Relaxed structures: LiF

In LiF, one F atom in 18 was replaced by O, S or Cl. All runs used one cell of 36 atoms, in which the atoms and the lattice relaxed.

O substituting for F in LiF (P63mc), 1 in 18, spin-polarized, relaxed in r2SCAN (VASP):
{"group": "R3m", "cell": {"a": 9.332, "c": 14.084}, "sites": [["F", "3a", 0, 0, 0.5481], ["F", "3a", 0, 0, 0.8851], ["F", "9b", 0.2212, 0.1106, 0.7171], ["F", "9b", 0.2217, 0.4434, 0.0513], ["F", "9b", 0.2222, 0.4444, 0.7199], ["F", "18c", 0.004, 0.3339, 0.552], ["Li", "3a", 0, 0, 0.0179], ["Li", "3a", 0, 0, 0.3607], ["Li", "3a", 0, 0, 0.6816], ["Li", "9b", 0.2183, 0.4367, 0.8528], ["Li", "9b", 0.2208, 0.4416, 0.1847], ["Li", "9b", 0.2212, 0.1106, 0.8499], ["Li", "18c", 0.0002, 0.3344, 0.3508], ["O", "3a", 0, 0, 0.2131]]}

S substituting for F in LiF (P63mc), 1 in 18, spin-polarized, relaxed in r2SCAN (VASP):
{"group": "R3m", "cell": {"a": 9.323, "c": 14.783}, "sites": [["F", "3a", 0, 0, 0.5479], ["F", "3a", 0, 0, 0.8834], ["F", "9b", 0.2157, 0.4315, 0.0668], ["F", "9b", 0.2186, 0.4373, 0.7122], ["F", "9b", 0.2217, 0.4433, 0.3832], ["F", "18c", 0.0079, 0.3398, 0.553], ["Li", "3a", 0, 0, 0.0162], ["Li", "3a", 0, 0, 0.3947], ["Li", "3a", 0, 0, 0.6794], ["Li", "9b", 0.2038, 0.4075, 0.8342], ["Li", "9b", 0.2162, 0.4325, 0.1901], ["Li", "9b", 0.2215, 0.1107, 0.8467], ["Li", "18c", 0.0076, 0.3377, 0.0125], ["S", "3a", 0, 0, 0.2361]]}

S substituting for F in LiF (P63mc), 1 in 18, spin-polarized, relaxed in LDA (SIESTA):
{"group": "R3m", "cell": {"a": 9.293, "c": 14.45}, "sites": [["F", "3a", 0, 0, 0.2128], ["F", "3a", 0, 0, 0.8804], ["F", "9b", 0.2158, 0.4316, 0.402], ["F", "9b", 0.2192, 0.4384, 0.0424], ["F", "9b", 0.2213, 0.4427, 0.7135], ["F", "18c", 0.0003, 0.3257, 0.2185], ["Li", "3a", 0, 0, 0.0132], ["Li", "3a", 0, 0, 0.3469], ["Li", "3a", 0, 0, 0.7347], ["Li", "9b", 0.2056, 0.4113, 0.1667], ["Li", "9b", 0.2156, 0.4312, 0.5279], ["Li", "9b", 0.2216, 0.1108, 0.1794], ["Li", "18c", 0.0099, 0.3388, 0.3469], ["S", "3a", 0, 0, 0.5736]]}

Cl substituting for F in LiF (P63mc), 1 in 18, relaxed in r2SCAN (VASP):
{"group": "R3m", "cell": {"a": 9.357, "c": 14.544}, "sites": [["Cl", "3a", 0, 0, 0.5604], ["F", "3a", 0, 0, 0.2188], ["F", "3a", 0, 0, 0.8798], ["F", "9b", 0.2175, 0.435, 0.3955], ["F", "9b", 0.2189, 0.4377, 0.0484], ["F", "9b", 0.2217, 0.1109, 0.0494], ["F", "18c", 0.0085, 0.3382, 0.8859], ["Li", "3a", 0, 0, 0.0114], ["Li", "3a", 0, 0, 0.3533], ["Li", "3a", 0, 0, 0.72], ["Li", "9b", 0.2051, 0.4102, 0.1733], ["Li", "9b", 0.2174, 0.4348, 0.522], ["Li", "9b", 0.22, 0.11, 0.1807], ["Li", "18c", 0.0041, 0.3357, 0.3471]]}

Cl substituting for F in LiF (P63mc), 1 in 18, relaxed in PBEsol (Quantum ESPRESSO):
{"group": "R3m", "cell": {"a": 9.409, "c": 14.663}, "sites": [["Cl", "3a", 0, 0, 0.5604], ["F", "3a", 0, 0, 0.2175], ["F", "3a", 0, 0, 0.8811], ["F", "9b", 0.218, 0.436, 0.3957], ["F", "9b", 0.2192, 0.4384, 0.0482], ["F", "9b", 0.2222, 0.1111, 0.0497], ["F", "18c", 0.0082, 0.3381, 0.8862], ["Li", "3a", 0, 0, 0.0124], ["Li", "3a", 0, 0, 0.3509], ["Li", "3a", 0, 0, 0.7185], ["Li", "9b", 0.2053, 0.4105, 0.173], ["Li", "9b", 0.2177, 0.4355, 0.5221], ["Li", "9b", 0.2206, 0.1103, 0.1805], ["Li", "18c", 0.0046, 0.3359, 0.3474]]}
